Relaxed structures: HfSn3S3Se5

In HfSn3S3Se5, one Sn atom in 9 (site 1 of 3) was replaced by Sb or Bi. All runs used one cell of 36 atoms, in which the atoms and the lattice relaxed.

HfSn3S3Se5 (P3m1), relaxed in r2SCAN+D3(BJ):
{"group": "P3m1", "cell": {"a": 3.749, "c": 24.493}, "sites": [["Hf", "1a", 0, 0, 0.9954], ["S", "1b", "1/3", "2/3", 0.6897], ["S", "1b", "1/3", "2/3", 0.94], ["S", "1c", "2/3", "1/3", 0.3114], ["Se", "1b", "1/3", "2/3", 0.1876], ["Se", "1b", "1/3", "2/3", 0.4354], ["Se", "1c", "2/3", "1/3", 0.0599], ["Se", "1c", "2/3", "1/3", 0.5657], ["Se", "1c", "2/3", "1/3", 0.8134], ["Sn", "1a", 0, 0, 0.2526], ["Sn", "1a", 0, 0, 0.5005], ["Sn", "1a", 0, 0, 0.7484]]}

HfSn3S3Se5 (P3m1), relaxed in r2SCAN+rVV10:
{"group": "P3m1", "cell": {"a": 3.75, "c": 24.517}, "sites": [["Hf", "1a", 0, 0, 0.0046], ["S", "1b", "1/3", "2/3", 0.6887], ["S", "1c", "2/3", "1/3", 0.06], ["S", "1c", "2/3", "1/3", 0.3102], ["Se", "1b", "1/3", "2/3", 0.1864], ["Se", "1b", "1/3", "2/3", 0.4342], ["Se", "1b", "1/3", "2/3", 0.94], ["Se", "1c", "2/3", "1/3", 0.5647], ["Se", "1c", "2/3", "1/3", 0.8126], ["Sn", "1a", 0, 0, 0.2514], ["Sn", "1a", 0, 0, 0.4995], ["Sn", "1a", 0, 0, 0.7476]]}

HfSn3S3Se5 (P3m1), relaxed in HSE06+D3(BJ):
{"group": "P3m1", "cell": {"a": 3.708, "c": 23.57}, "sites": [["Hf", "1a", 0, 0, 0.9956], ["S", "1b", "1/3", "2/3", 0.3133], ["S", "1c", "2/3", "1/3", 0.6875], ["S", "1c", "2/3", "1/3", 0.9375], ["Se", "1b", "1/3", "2/3", 0.0631], ["Se", "1b", "1/3", "2/3", 0.5678], ["Se", "1b", "1/3", "2/3", 0.8152], ["Se", "1c", "2/3", "1/3", 0.1857], ["Se", "1c", "2/3", "1/3", 0.4331], ["Sn", "1a", 0, 0, 0.2528], ["Sn", "1a", 0, 0, 0.5004], ["Sn", "1a", 0, 0, 0.7481]]}

Sb substituting for Sn (site 1 of 3) in HfSn3S3Se5 (P3m1), 1 in 9, relaxed in r2SCAN+D3(BJ):
{"group": "P31m", "cell": {"a": 6.501, "c": 24.528}, "sites": [["Hf", "1a", 0, 0, 0.9959], ["Hf", "2b", "1/3", "2/3", 0.996], ["S", "3c", 0, 0.3333, 0.3112], ["S", "3c", 0, 0.6573, 0.6889], ["S", "3c", 0, 0.6666, 0.9407], ["Sb", "1a", 0, 0, 0.7495], ["Se", "3c", 0, 0.3332, 0.565], ["Se", "3c", 0, 0.3332, 0.0603], ["Se", "3c", 0, 0.3395, 0.8143], ["Se", "3c", 0, 0.6665, 0.4349], ["Se", "3c", 0, 0.6667, 0.1878], ["Sn", "1a", 0, 0, 0.2526], ["Sn", "1a", 0, 0, 0.4999], ["Sn", "2b", "1/3", "2/3", 0.2526], ["Sn", "2b", "1/3", "2/3", 0.4999], ["Sn", "2b", "1/3", "2/3", 0.7479]]}

Sb substituting for Sn (site 1 of 3) in HfSn3S3Se5 (P3m1), 1 in 9, relaxed in rVV10:
{"group": "P31m", "cell": {"a": 6.638, "c": 24.18}, "sites": [["Hf", "1a", 0, 0, 0.9958], ["Hf", "2b", "1/3", "2/3", 0.9959], ["S", "3c", 0, 0.3333, 0.315], ["S", "3c", 0, 0.6574, 0.6848], ["S", "3c", 0, 0.6666, 0.9401], ["Sb", "1a", 0, 0, 0.7484], ["Se", "3c", 0, 0.3328, 0.5677], ["Se", "3c", 0, 0.3332, 0.0621], ["Se", "3c", 0, 0.3406, 0.8152], ["Se", "3c", 0, 0.6659, 0.4321], ["Se", "3c", 0, 0.6666, 0.1866], ["Sn", "1a", 0, 0, 0.254], ["Sn", "1a", 0, 0, 0.4995], ["Sn", "2b", "1/3", "2/3", 0.254], ["Sn", "2b", "1/3", "2/3", 0.5], ["Sn", "2b", "1/3", "2/3", 0.7459]]}

Bi substituting for Sn (site 1 of 3) in HfSn3S3Se5 (P3m1), 1 in 9, relaxed in r2SCAN+D3(BJ):
{"group": "P31m", "cell": {"a": 6.521, "c": 24.537}, "sites": [["Bi", "1a", 0, 0, 0.7489], ["Hf", "1a", 0, 0, 0.9966], ["Hf", "2b", "1/3", "2/3", 0.9966], ["S", "3c", 0, 0.3333, 0.3111], ["S", "3c", 0, 0.6444, 0.6876], ["S", "3c", 0, 0.6667, 0.9417], ["Se", "3c", 0, 0.3322, 0.5643], ["Se", "3c", 0, 0.3333, 0.0608], ["Se", "3c", 0, 0.3499, 0.8152], ["Se", "3c", 0, 0.6658, 0.4344], ["Se", "3c", 0, 0.6666, 0.188], ["Sn", "1a", 0, 0, 0.2526], ["Sn", "1a", 0, 0, 0.499], ["Sn", "2b", "1/3", "2/3", 0.2526], ["Sn", "2b", "1/3", "2/3", 0.4996], ["Sn", "2b", "1/3", "2/3", 0.7479]]}

Bi substituting for Sn (site 1 of 3) in HfSn3S3Se5 (P3m1), 1 in 9, relaxed in rVV10:
{"group": "P31m", "cell": {"a": 6.665, "c": 24.063}, "sites": [["Bi", "1a", 0, 0, 0.7475], ["Hf", "1a", 0, 0, 0.9966], ["Hf", "2b", "1/3", "2/3", 0.9968], ["S", "3c", 0, 0.3332, 0.3156], ["S", "3c", 0, 0.6448, 0.6826], ["S", "3c", 0, 0.6669, 0.9413], ["Se", "3c", 0, 0.3308, 0.5672], ["Se", "3c", 0, 0.3334, 0.0631], ["Se", "3c", 0, 0.3528, 0.8158], ["Se", "3c", 0, 0.6644, 0.4311], ["Se", "3c", 0, 0.6665, 0.187], ["Sn", "1a", 0, 0, 0.2545], ["Sn", "1a", 0, 0, 0.4982], ["Sn", "2b", "1/3", "2/3", 0.2545], ["Sn", "2b", "1/3", "2/3", 0.4997], ["Sn", "2b", "1/3", "2/3", 0.745]]}

Bi substituting for Sn (site 1 of 3) in HfSn3S3Se5 (P3m1), 1 in 9, relaxed in r2SCAN+rVV10:
{"group": "P31m", "cell": {"a": 6.523, "c": 24.565}, "sites": [["Bi", "1a", 0, 0, 0.749], ["Hf", "1a", 0, 0, 0.9967], ["Hf", "2b", "1/3", "2/3", 0.9967], ["S", "3c", 0, 0.3333, 0.311], ["S", "3c", 0, 0.6444, 0.6877], ["S", "3c", 0, 0.6667, 0.9418], ["Se", "3c", 0, 0.3322, 0.5643], ["Se", "3c", 0, 0.3333, 0.0609], ["Se", "3c", 0, 0.35, 0.8153], ["Se", "3c", 0, 0.6658, 0.4343], ["Se", "3c", 0, 0.6666, 0.1878], ["Sn", "1a", 0, 0, 0.2524], ["Sn", "1a", 0, 0, 0.4989], ["Sn", "2b", "1/3", "2/3", 0.2525], ["Sn", "2b", "1/3", "2/3", 0.4996], ["Sn", "2b", "1/3", "2/3", 0.748]]}
